Relaxed structures: MnCO3

In MnCO3, one C atom in 6 was replaced by B, Ge or Sn. All runs used one cell of 30 atoms, in which the atoms and the lattice relaxed.

MnCO3 (P2/c), spin-polarized, not the ground state, relaxed in r2SCAN:
{"group": "P2/c", "cell": {"a": 3.808, "b": 4.782, "c": 6.082, "beta": 106.23}, "sites": [["C", "2e", 0, 0.1847, 0.25], ["Mn", "2f", 0.5, 0.3151, 0.75], ["O", "2e", 0, 0.0844, 0.75], ["O", "4g", 0.2644, 0.3206, 0.3846]]}

MnCO3 (P2/c), spin-polarized, not the ground state, relaxed in HISS:
{"group": "P2/c", "cell": {"a": 3.805, "b": 4.789, "c": 6.117, "beta": 106.57}, "sites": [["C", "2f", 0.5, 0.1852, 0.25], ["Mn", "2e", 0, 0.3163, 0.75], ["O", "2f", 0.5, 0.0806, 0.75], ["O", "4g", 0.238, 0.3196, 0.1164]]}

B substituting for C in MnCO3 (P2/c), 1 in 6, spin-polarized, not the ground state, relaxed in r2SCAN:
30
Lattice="-3.7656 -4.7643 0.0283 1.7085 -4.7771 5.7996 -2.0955 4.8042 5.7481" pbc="T T T"
O -0.719 -1.546 0.664
C -1.478 -0.871 1.447
Mn -3.365 -3.233 1.466
O -2.259 -1.496 2.247
O 0.228 -3.161 3.537
O -3.671 -3.194 3.572
Mn -2.426 -6.325 4.303
O -0.646 -5.273 4.289
O -4.385 -0.412 4.349
B -0.62 -3.898 4.351
Mn -2.454 -1.55 4.379
O -0.599 -0.378 4.366
C -0.633 0.902 4.359
O -1.429 -3.202 5.202
O -1.405 1.554 5.163
O -2.744 -6.274 6.424
O -2.728 -1.425 6.495
C -3.521 -5.644 7.229
O -3.549 -4.357 7.244
O 0.249 -4.363 7.227
Mn -1.647 -3.267 7.191
C -3.543 -0.787 7.234
O -3.551 0.498 7.253
Mn -1.666 1.528 7.265
O -0.494 -1.557 8.001
O -4.367 -1.446 7.967
O -1.899 -3.275 9.294
C -2.667 -3.909 10.112
Mn -0.885 -1.475 10.111
O -3.418 -3.226 10.899

B substituting for C in MnCO3 (P2/c), 1 in 6, spin-polarized, not the ground state, relaxed in PBEsol:
30
Lattice="-3.7618 -4.752 0.0295 1.6954 -4.7575 5.7372 -2.0945 4.7909 5.696" pbc="T T T"
O -0.709 -1.535 0.65
C -1.479 -0.862 1.433
Mn -3.36 -3.229 1.453
O -2.268 -1.495 2.226
O -3.659 -3.188 3.532
O 0.227 -3.15 3.492
Mn -2.432 -6.299 4.263
O -0.642 -5.271 4.252
B -0.621 -3.89 4.307
Mn -2.456 -1.552 4.337
O -4.379 -0.428 4.305
O -0.618 -0.385 4.323
C -0.641 0.899 4.315
O -1.415 1.563 5.115
O -1.443 -3.193 5.158
O -2.746 -6.26 6.359
O -2.72 -1.423 6.429
Mn -1.653 -3.253 7.124
C -3.526 -5.621 7.161
O -3.549 -4.329 7.173
O 0.236 -4.329 7.157
C -3.542 -0.776 7.163
O -3.546 0.514 7.177
Mn -1.667 1.531 7.193
O -0.514 -1.546 7.932
O -4.379 -1.431 7.893
O -1.903 -3.259 9.196
C -2.676 -3.901 10.012
Mn -0.901 -1.46 10.011
O -3.432 -3.219 10.8

B substituting for C in MnCO3 (P2/c), 1 in 6, spin-polarized, not the ground state, relaxed in HSE06:
30
Lattice="-3.7168 -4.7287 0.0374 1.8056 -4.8461 5.8965 -2.1268 4.8036 5.7608" pbc="T T T"
O -0.604 -1.508 0.725
C -1.447 -0.856 1.43
Mn -3.346 -3.206 1.485
O -2.25 -1.48 2.198
O -3.695 -3.14 3.574
O 0.413 -3.22 3.784
O -0.581 -0.396 4.324
C -0.663 0.877 4.346
Mn -2.248 -6.378 4.381
O -0.632 -5.294 4.413
Mn -2.448 -1.529 4.402
O -4.373 -0.347 4.371
B -0.579 -3.898 4.484
O -1.471 -3.209 5.207
O -1.449 1.478 5.162
O -2.682 -6.32 6.363
O -2.758 -1.406 6.59
C -3.433 -5.671 7.198
O -3.474 -4.402 7.202
Mn -1.582 -3.294 7.238
O 0.323 -4.427 7.257
Mn -1.641 1.522 7.322
C -3.488 -0.794 7.407
O -3.539 0.473 7.473
O -0.384 -1.62 8.003
O -4.233 -1.516 8.199
O -1.819 -3.301 9.373
C -2.53 -3.921 10.234
Mn -0.758 -1.563 10.21
O -3.2 -3.218 11.067

B substituting for C in MnCO3 (P2/c), 1 in 6, spin-polarized, not the ground state, relaxed in HISS:
30
Lattice="-3.6959 -4.717 0.0422 1.7898 -4.8352 5.883 -2.1167 4.7871 5.7455" pbc="T T T"
O -0.597 -1.503 0.729
C -1.438 -0.852 1.425
Mn -3.329 -3.195 1.485
O -2.238 -1.469 2.191
O -3.689 -3.132 3.569
O 0.417 -3.215 3.797
O -0.563 -0.398 4.306
C -0.66 0.867 4.331
Mn -2.238 -6.368 4.374
O -0.645 -5.281 4.408
Mn -2.44 -1.522 4.393
O -4.347 -0.344 4.369
B -0.583 -3.889 4.479
O -1.45 1.451 5.144
O -1.476 -3.2 5.191
O -2.677 -6.305 6.337
O -2.751 -1.397 6.586
C -3.418 -5.663 7.175
O -3.464 -4.4 7.179
O 0.313 -4.42 7.23
Mn -1.583 -3.284 7.22
Mn -1.636 1.511 7.304
C -3.475 -0.797 7.405
O -3.53 0.463 7.475
O -0.374 -1.619 7.979
O -4.207 -1.519 8.194
O -1.82 -3.303 9.345
C -2.516 -3.913 10.212
Mn -0.757 -1.567 10.182
O -3.168 -3.209 11.045

Ge substituting for C in MnCO3 (P2/c), 1 in 6, spin-polarized, not the ground state, relaxed in r2SCAN:
30
Lattice="-3.9628 -4.8654 -0.0818 1.801 -4.7498 5.7 -2.1425 4.9893 5.8051" pbc="T T T"
O -0.739 -1.579 0.6
C -1.571 -0.858 1.211
Mn -3.349 -3.157 1.402
O -2.299 -1.305 2.15
O -3.926 -3.203 3.358
O 0.524 -3.126 3.586
Mn -2.605 -6.241 4.149
O -0.617 -5.641 4.159
Mn -2.635 -1.406 4.31
O -4.606 -0.466 4.307
O -0.633 -0.304 4.277
C -0.652 0.978 4.287
Ge -0.447 -4.017 4.682
O -1.378 1.622 5.136
O -1.825 -3.112 5.157
O -2.828 -6.263 6.311
O 0.082 -4.329 6.54
O -2.815 -1.138 6.486
C -3.674 -5.675 7.093
O -3.729 -4.392 7.163
Mn -1.985 -3.027 7.2
C -3.669 -0.512 7.208
Mn -1.606 1.735 7.293
O -3.571 0.764 7.369
O -4.614 -1.156 7.78
O -0.489 -1.535 7.894
O -1.936 -3.304 9.275
Mn -0.788 -1.539 9.98
C -2.743 -3.93 10.076
O -3.439 -3.274 10.912

Ge substituting for C in MnCO3 (P2/c), 1 in 6, spin-polarized, not the ground state, relaxed in PBEsol:
30
Lattice="-3.936 -4.8615 -0.0727 1.7879 -4.7552 5.6649 -2.138 4.9832 5.7631" pbc="T T T"
O -0.731 -1.581 0.579
C -1.564 -0.867 1.209
Mn -3.315 -3.151 1.407
O -2.28 -1.338 2.155
O -3.891 -3.205 3.336
O 0.537 -3.127 3.542
Mn -2.602 -6.246 4.132
O -0.628 -5.659 4.126
O -0.634 -0.316 4.249
Mn -2.61 -1.4 4.292
O -4.56 -0.473 4.289
C -0.655 0.972 4.251
Ge -0.443 -4.024 4.647
O -1.814 -3.092 5.134
O -1.394 1.62 5.093
O -2.805 -6.267 6.272
O 0.062 -4.34 6.522
O -2.799 -1.158 6.453
C -3.654 -5.674 7.054
O -3.715 -4.385 7.111
Mn -1.986 -3.027 7.158
C -3.654 -0.516 7.167
Mn -1.597 1.737 7.231
O -3.542 0.766 7.321
O -4.616 -1.147 7.736
O -0.493 -1.539 7.858
O -1.942 -3.294 9.209
Mn -0.798 -1.545 9.913
C -2.732 -3.937 10.021
O -3.438 -3.289 10.863

Ge substituting for C in MnCO3 (P2/c), 1 in 6, spin-polarized, not the ground state, relaxed in HISS:
30
Lattice="-3.9824 -4.8743 -0.1066 1.8206 -4.7381 5.7013 -2.1261 5.0057 5.8178" pbc="T T T"
O -0.746 -1.577 0.597
C -1.569 -0.851 1.187
Mn -3.337 -3.135 1.39
O -2.284 -1.28 2.128
O -3.929 -3.206 3.352
O 0.539 -3.142 3.611
Mn -2.607 -6.257 4.137
O -0.623 -5.622 4.165
Mn -2.632 -1.401 4.303
O -4.611 -0.444 4.289
O -0.617 -0.275 4.282
C -0.635 0.992 4.294
Ge -0.446 -4.015 4.682
O -1.799 -3.102 5.15
O -1.36 1.628 5.129
O -2.827 -6.245 6.313
O 0.103 -4.336 6.496
O -2.824 -1.121 6.485
C -3.673 -5.663 7.076
O -3.727 -4.395 7.145
Mn -1.988 -3.004 7.193
C -3.663 -0.505 7.209
Mn -1.595 1.753 7.311
O -3.563 0.756 7.377
O -4.594 -1.149 7.773
O -0.471 -1.507 7.884
O -1.937 -3.287 9.273
Mn -0.772 -1.528 9.978
C -2.728 -3.912 10.068
O -3.405 -3.27 10.911

Sn substituting for C in MnCO3 (P2/c), 1 in 6, spin-polarized, not the ground state, relaxed in r2SCAN:
30
Lattice="-3.7498 -4.9619 0.1344 1.6073 -5.0313 6.019 -2.1619 4.9342 5.9195" pbc="T T T"
O -0.66 -1.615 0.799
Mn -3.53 -3.474 1.569
C -1.457 -1.019 1.618
O -2.059 -4.911 2.22
O -2.149 -1.698 2.457
O 0.261 -3.205 3.31
O -3.421 -3.416 3.78
Sn -1.315 -4.066 4.056
O -4.509 -0.533 4.526
O -0.544 -0.314 4.52
C -4.287 -4.004 4.58
O -0.903 -5.859 4.655
Mn -2.507 -1.29 4.67
Mn -2.645 -6.905 4.792
O -1.313 1.703 5.113
O -1.583 -2.903 5.61
O -2.632 -0.232 6.613
O -2.886 -6.775 6.929
Mn -1.524 1.597 7.254
C -3.453 -0.777 7.415
O -3.57 -2.027 7.547
O -3.58 -4.789 7.63
O 0.053 -4.754 7.615
Mn -1.801 -3.491 7.587
C -3.656 -6.065 7.685
O -0.729 -1.708 8.336
O -2.097 -3.603 9.846
Mn -1.132 -1.694 10.525
C -2.88 -4.275 10.603
O -3.648 -3.675 11.448

Sn substituting for C in MnCO3 (P2/c), 1 in 6, spin-polarized, not the ground state, relaxed in PBEsol:
30
Lattice="-3.7413 -4.9435 0.1419 1.5813 -5.0063 5.9672 -2.1713 4.9168 5.8863" pbc="T T T"
O -0.656 -1.62 0.789
Mn -3.551 -3.481 1.556
C -1.463 -1.024 1.606
O -2.085 -4.894 2.198
O -2.155 -1.702 2.45
O 0.269 -3.151 3.284
O -3.455 -3.394 3.743
Sn -1.318 -4.025 4.023
O -4.494 -0.534 4.519
O -0.574 -0.321 4.488
O -0.882 -5.832 4.611
C -4.307 -3.988 4.556
Mn -2.512 -1.286 4.644
Mn -2.618 -6.841 4.744
O -1.337 1.702 5.099
O -1.636 -2.887 5.598
O -2.627 -0.232 6.586
O -2.9 -6.753 6.863
Mn -1.538 1.593 7.21
C -3.467 -0.778 7.376
O 0.012 -4.73 7.54
Mn -1.827 -3.478 7.547
O -3.583 -2.033 7.513
C -3.667 -6.046 7.636
O -3.593 -4.765 7.593
O -0.743 -1.718 8.284
O -2.111 -3.573 9.775
C -2.898 -4.246 10.535
Mn -1.146 -1.683 10.453
O -3.679 -3.641 11.371

Sn substituting for C in MnCO3 (P2/c), 1 in 6, spin-polarized, not the ground state, relaxed in HSE06:
30
Lattice="-3.762 -4.9722 0.126 1.6468 -5.0557 6.0795 -2.1474 4.9387 5.9448" pbc="T T T"
O -0.679 -1.624 0.801
Mn -3.53 -3.484 1.574
C -1.463 -1.023 1.62
O -2.032 -4.913 2.235
O -2.152 -1.692 2.458
O 0.258 -3.214 3.341
O -3.399 -3.449 3.806
Sn -1.299 -4.089 4.083
C -4.267 -4.023 4.602
O -4.498 -0.527 4.551
O -0.521 -0.315 4.554
O -0.898 -5.874 4.677
Mn -2.488 -1.299 4.703
Mn -2.634 -6.945 4.838
O -1.278 1.696 5.132
O -1.566 -2.93 5.631
O -2.608 -0.243 6.656
O -2.87 -6.81 6.987
Mn -1.498 1.596 7.3
C -3.428 -0.778 7.456
Mn -1.767 -3.505 7.626
O -3.555 -2.022 7.582
C -3.63 -6.094 7.739
O -3.548 -4.824 7.68
O 0.098 -4.788 7.676
O -0.689 -1.718 8.395
O -2.062 -3.629 9.93
Mn -1.098 -1.721 10.602
C -2.839 -4.301 10.681
O -3.615 -3.707 11.517

Sn substituting for C in MnCO3 (P2/c), 1 in 6, spin-polarized, not the ground state, relaxed in HISS:
30
Lattice="-3.7486 -4.9628 0.1264 1.6307 -5.0397 6.05 -2.1417 4.93 5.9257" pbc="T T T"
O -0.68 -1.615 0.805
Mn -3.518 -3.473 1.571
C -1.458 -1.022 1.623
O -2.01 -4.894 2.226
O -2.142 -1.693 2.455
O 0.245 -3.215 3.327
O -3.379 -3.456 3.795
Sn -1.3 -4.08 4.065
O -4.492 -0.524 4.53
O -0.519 -0.312 4.539
C -4.25 -4.018 4.583
O -0.909 -5.851 4.657
Mn -2.485 -1.296 4.685
Mn -2.639 -6.929 4.819
O -1.27 1.692 5.103
O -1.559 -2.929 5.601
O -2.607 -0.237 6.623
O -2.874 -6.786 6.963
Mn -1.494 1.597 7.271
C -3.417 -0.767 7.425
O -3.548 -2.003 7.548
O -3.546 -4.809 7.645
Mn -1.771 -3.489 7.597
C -3.631 -6.072 7.706
O 0.089 -4.779 7.658
O -0.702 -1.698 8.357
O -2.073 -3.621 9.888
C -2.845 -4.289 10.635
Mn -1.108 -1.713 10.558
O -3.609 -3.699 11.473
